Relaxed structures: ThSiSe

In ThSiSe, a fraction x of the Si atoms was replaced by Ge. Every composition used one cell of 12 atoms with 4 of these sites, and the atoms and the lattice relaxed.

ThSiSe (I4/mmm), relaxed in HISS:
{"group": "I4/mmm", "cell": {"a": 3.98, "c": 17.69}, "sites": [["Se", "4e", 0, 0, 0.3107], ["Si", "4c", 0, 0.5, 0], ["Th", "4e", 0, 0, 0.1301]]}

Th4Si3GeSe4 (C2/m), relaxed in PBEsol:
{"group": "C2/m", "cell": {"a": 5.617, "b": 17.431, "c": 5.617, "beta": 90.2}, "sites": [["Ge", "2c", 0, 0, 0.5], ["Se", "8j", 0.2492, 0.1886, 0.7494], ["Si", "2a", 0, 0, 0], ["Si", "2b", 0, 0.5, 0], ["Si", "2d", 0, 0.5, 0.5], ["Th", "8j", 0.2486, 0.3676, 0.7513]]}

Th4Si3GeSe4 (C2/m), relaxed in HISS:
{"group": "C2/m", "cell": {"a": 5.65, "b": 17.665, "c": 5.65, "beta": 90.18}, "sites": [["Ge", "2b", 0, 0.5, 0], ["Se", "8j", 0.2493, 0.3108, 0.2495], ["Si", "2a", 0, 0, 0], ["Si", "2c", 0, 0, 0.5], ["Si", "2d", 0, 0.5, 0.5], ["Th", "8j", 0.2485, 0.1305, 0.2515]]}

Th2SiGeSe2 (Immm), relaxed in r2SCAN:
{"group": "Immm", "cell": {"a": 4.02, "b": 4.047, "c": 17.678}, "sites": [["Ge", "2d", 0, 0.5, 0], ["Se", "4i", 0, 0, 0.3115], ["Si", "2b", 0, 0.5, 0.5], ["Th", "4i", 0, 0, 0.1312]]}

Th2SiGeSe2 (Immm), relaxed in PBEsol:
{"group": "Immm", "cell": {"a": 3.972, "b": 4.001, "c": 17.411}, "sites": [["Ge", "2d", 0, 0.5, 0], ["Se", "4i", 0, 0, 0.3117], ["Si", "2b", 0, 0.5, 0.5], ["Th", "4i", 0, 0, 0.133]]}

Th2SiGeSe2 (Immm), relaxed in HISS:
{"group": "Immm", "cell": {"a": 3.997, "b": 4.024, "c": 17.643}, "sites": [["Ge", "2d", 0, 0.5, 0], ["Se", "4i", 0, 0, 0.3109], ["Si", "2b", 0, 0.5, 0.5], ["Th", "4i", 0, 0, 0.1309]]}

Th2SiGeSe2 (Immm), relaxed in HSE06:
{"group": "Immm", "cell": {"a": 3.995, "b": 4.027, "c": 17.622}, "sites": [["Ge", "2d", 0, 0.5, 0], ["Se", "4i", 0, 0, 0.3111], ["Si", "2b", 0, 0.5, 0.5], ["Th", "4i", 0, 0, 0.1314]]}

Th4SiGe3Se4 (C2/m), relaxed in PBEsol:
{"group": "C2/m", "cell": {"a": 5.657, "b": 17.393, "c": 5.657, "beta": 90.21}, "sites": [["Ge", "2a", 0, 0, 0], ["Ge", "2b", 0, 0.5, 0], ["Ge", "2c", 0, 0, 0.5], ["Se", "8j", 0.2492, 0.1881, 0.7506], ["Si", "2d", 0, 0.5, 0.5], ["Th", "8j", 0.2486, 0.3664, 0.7486]]}

Th4SiGe3Se4 (C2/m), relaxed in HISS:
{"group": "C2/m", "cell": {"a": 5.692, "b": 17.621, "c": 5.692, "beta": 90.2}, "sites": [["Ge", "2b", 0, 0.5, 0], ["Ge", "2c", 0, 0, 0.5], ["Ge", "2d", 0, 0.5, 0.5], ["Se", "8j", 0.2492, 0.3109, 0.2505], ["Si", "2a", 0, 0, 0], ["Th", "8j", 0.2483, 0.1314, 0.2484]]}

ThGeSe (I4/mmm), relaxed in r2SCAN:
{"group": "I4/mmm", "cell": {"a": 4.061, "c": 17.636}, "sites": [["Ge", "4c", 0, 0.5, 0], ["Se", "4e", 0, 0, 0.3117], ["Th", "4e", 0, 0, 0.1324]]}

ThGeSe (I4/mmm), relaxed in HISS:
{"group": "I4/mmm", "cell": {"a": 4.039, "c": 17.606}, "sites": [["Ge", "4c", 0, 0.5, 0], ["Se", "4e", 0, 0, 0.311], ["Th", "4e", 0, 0, 0.132]]}

ThGeSe (I4/mmm), relaxed in HSE06:
{"group": "I4/mmm", "cell": {"a": 4.04, "c": 17.591}, "sites": [["Ge", "4c", 0, 0.5, 0], ["Se", "4e", 0, 0, 0.3113], ["Th", "4e", 0, 0, 0.1327]]}
